Relaxed structures: Ag2AsS3

In Ag2AsS3, every As atom was replaced by P or Sb. Each began in the structure of Ag2AsS3, and the atoms and the lattice relaxed within its symmetry.

Ag2AsS3 (Imm2), relaxed in optB88-vdW (VASP):
{"group": "Imm2", "cell": {"a": 4.496, "b": 11.639, "c": 5.219}, "sites": [["Ag", "4d", 0, 0.3392, 0.0087], ["As", "2a", 0, 0, 0.9941], ["S", "2b", 0, 0.5, 0.6686], ["S", "4d", 0, 0.1551, 0.7331]]}

Ag2AsS3 (Imm2), relaxed in SG4 (VASP):
{"group": "Imm2", "cell": {"a": 4.406, "b": 11.377, "c": 5.121}, "sites": [["Ag", "4d", 0, 0.3415, 0.9904], ["As", "2a", 0, 0, 0.0051], ["S", "2b", 0, 0.5, 0.3339], ["S", "4d", 0, 0.1566, 0.2671]]}

Ag2AsS3 (Imm2), relaxed in HSEsol (our DFT code) (doubtful: it relaxed to a cell whose proportions differ from the given one's by over 8%):
{"group": "Imm2", "cell": {"a": 4.261, "b": 11.331, "c": 5.466}, "sites": [["Ag", "4d", 0, 0.3444, 0.9974], ["As", "2a", 0, 0, 0.0183], ["S", "2b", 0, 0.5, 0.3331], ["S", "4d", 0, 0.1557, 0.2538]]}

Ag2AsS3 (Imm2), relaxed in LDA (CP2K):
{"group": "Imm2", "cell": {"a": 4.376, "b": 11.304, "c": 5.094}, "sites": [["Ag", "4d", 0, 0.3405, 0.9927], ["As", "2a", 0, 0, 0.0035], ["S", "2b", 0, 0.5, 0.3293], ["S", "4d", 0, 0.1573, 0.2678]]}

Ag2PS3 (Imm2), unstable to distortion according to a learned potential, relaxed in optB88-vdW (VASP):
{"group": "Imm2", "cell": {"a": 4.179, "b": 11.151, "c": 5.608}, "sites": [["Ag", "4d", 0, 0.3527, 0.9993], ["P", "2a", 0, 0, 0.976], ["S", "2b", 0, 0.5, 0.6492], ["S", "4d", 0, 0.1526, 0.7611]]}

Ag2PS3 (Imm2), unstable to distortion according to a learned potential, relaxed in SG4 (VASP):
{"group": "Imm2", "cell": {"a": 4.119, "b": 10.931, "c": 5.443}, "sites": [["Ag", "4d", 0, 0.3545, 0.9986], ["P", "2a", 0, 0, 0.0215], ["S", "2b", 0, 0.5, 0.3536], ["S", "4d", 0, 0.1543, 0.2408]]}

Ag2PS3 (Imm2), unstable to distortion according to a learned potential, relaxed in r2SCAN (VASP):
{"group": "Imm2", "cell": {"a": 4.132, "b": 11.112, "c": 5.583}, "sites": [["Ag", "4d", 0, 0.3538, 0.0025], ["P", "2a", 0, 0, 0.0238], ["S", "2b", 0, 0.5, 0.3534], ["S", "4d", 0, 0.1514, 0.2358]]}

Ag2PS3 (Imm2), unstable to distortion according to a learned potential, relaxed in HSEsol (our DFT code):
{"group": "Imm2", "cell": {"a": 4.08, "b": 11.052, "c": 5.521}, "sites": [["Ag", "4d", 0, 0.3508, 0.0032], ["P", "2a", 0, 0, 0.0222], ["S", "2b", 0, 0.5, 0.3507], ["S", "4d", 0, 0.1512, 0.2373]]}

Ag2PS3 (Imm2), unstable to distortion according to a learned potential, relaxed in HSE06 (our DFT code):
{"group": "Imm2", "cell": {"a": 4.116, "b": 11.241, "c": 5.635}, "sites": [["Ag", "4d", 0, 0.3505, 0.0051], ["P", "2a", 0, 0, 0.0231], ["S", "2b", 0, 0.5, 0.3523], ["S", "4d", 0, 0.1493, 0.2341]]}

Ag2SbS3 (Imm2), relaxed in PBEsol (our DFT code):
{"group": "Imm2", "cell": {"a": 4.666, "b": 11.898, "c": 4.945}, "sites": [["Ag", "4d", 0, 0.3309, 0.985], ["S", "2b", 0, 0.5, 0.3031], ["S", "4d", 0, 0.1608, 0.2933], ["Sb", "2a", 0, 0, 0.9941]]}

Ag2SbS3 (Imm2), relaxed in optB88-vdW (VASP):
{"group": "Imm2", "cell": {"a": 4.804, "b": 12.149, "c": 4.903}, "sites": [["Ag", "4d", 0, 0.3288, 0.9785], ["S", "2b", 0, 0.5, 0.308], ["S", "4d", 0, 0.1589, 0.2986], ["Sb", "2a", 0, 0, 0.9917]]}

Ag2SbS3 (Imm2), relaxed in r2SCAN (VASP):
{"group": "Imm2", "cell": {"a": 4.708, "b": 11.995, "c": 5.059}, "sites": [["Ag", "4d", 0, 0.3313, 0.0185], ["S", "2b", 0, 0.5, 0.6867], ["S", "4d", 0, 0.1588, 0.7104], ["Sb", "2a", 0, 0, 0.0016]]}

Ag2SbS3 (Imm2), relaxed in HSEsol (our DFT code) (doubtful: it relaxed to a cell whose proportions differ from the given one's by over 8%):
{"group": "Imm2", "cell": {"a": 4.535, "b": 11.782, "c": 5.303}, "sites": [["Ag", "4d", 0, 0.3347, 0.989], ["S", "2b", 0, 0.5, 0.311], ["S", "4d", 0, 0.1603, 0.2781], ["Sb", "2a", 0, 0, 0.0087]]}

Ag2SbS3 (Imm2), relaxed in HSE06 (our DFT code) (doubtful: it relaxed to a cell whose proportions differ from the given one's by over 8%):
{"group": "Imm2", "cell": {"a": 4.56, "b": 11.937, "c": 5.486}, "sites": [["Ag", "4d", 0, 0.3357, 0.9911], ["S", "2b", 0, 0.5, 0.3153], ["S", "4d", 0, 0.1592, 0.2723], ["Sb", "2a", 0, 0, 0.0118]]}

Ag2SbS3 (Imm2), relaxed in LDA (CP2K):
{"group": "Imm2", "cell": {"a": 4.654, "b": 11.83, "c": 4.875}, "sites": [["Ag", "4d", 0, 0.3304, 0.0135], ["S", "2b", 0, 0.5, 0.702], ["S", "4d", 0, 0.1616, 0.7045], ["Sb", "2a", 0, 0, 0.0081]]}

Ag2PS3 (Imm2), held on the lattice of Ag2AsS3, relaxed in PBEsol (our DFT code):
{"group": "Imm2", "cell": {"a": 4.399, "b": 11.433, "c": 5.133}, "sites": [["Ag", "4d", 0, 0.3434, 0.0023], ["P", "2a", 0, 0, 0.9887], ["S", "2b", 0, 0.5, 0.6542], ["S", "4d", 0, 0.1493, 0.7493]]}

Ag2PS3 (Imm2), held on the lattice of Ag2AsS3, relaxed in optB88-vdW (VASP):
{"group": "Imm2", "cell": {"a": 4.496, "b": 11.644, "c": 5.217}, "sites": [["Ag", "4d", 0, 0.3428, 0.0028], ["P", "2a", 0, 0, 0.9868], ["S", "2b", 0, 0.5, 0.6538], ["S", "4d", 0, 0.1475, 0.7499]]}

Ag2PS3 (Imm2), held on the lattice of Ag2AsS3, relaxed in SG4 (VASP):
{"group": "Imm2", "cell": {"a": 4.406, "b": 11.377, "c": 5.121}, "sites": [["Ag", "4d", 0, 0.3451, 0.0043], ["P", "2a", 0, 0, 0.9879], ["S", "2b", 0, 0.5, 0.6505], ["S", "4d", 0, 0.1494, 0.7496]]}

Ag2PS3 (Imm2), held on the lattice of Ag2AsS3, relaxed in r2SCAN (VASP):
{"group": "Imm2", "cell": {"a": 4.436, "b": 11.513, "c": 5.25}, "sites": [["Ag", "4d", 0, 0.3454, 0.9984], ["P", "2a", 0, 0, 0.0164], ["S", "2b", 0, 0.5, 0.3501], ["S", "4d", 0, 0.1474, 0.2453]]}

Ag2PS3 (Imm2), held on the lattice of Ag2AsS3, relaxed in HSEsol (our DFT code) (doubtful: it relaxed to a cell whose proportions differ from the given one's by over 8%):
{"group": "Imm2", "cell": {"a": 4.261, "b": 11.333, "c": 5.465}, "sites": [["Ag", "4d", 0, 0.3475, 0.0011], ["P", "2a", 0, 0, 0.0228], ["S", "2b", 0, 0.5, 0.349], ["S", "4d", 0, 0.1486, 0.24]]}

Ag2PS3 (Imm2), held on the lattice of Ag2AsS3, relaxed in HSE06 (our DFT code) (doubtful: it relaxed to a cell whose proportions differ from the given one's by over 8%):
{"group": "Imm2", "cell": {"a": 4.295, "b": 11.509, "c": 5.6}, "sites": [["Ag", "4d", 0, 0.3483, 0.0032], ["P", "2a", 0, 0, 0.0241], ["S", "2b", 0, 0.5, 0.3515], ["S", "4d", 0, 0.1468, 0.236]]}
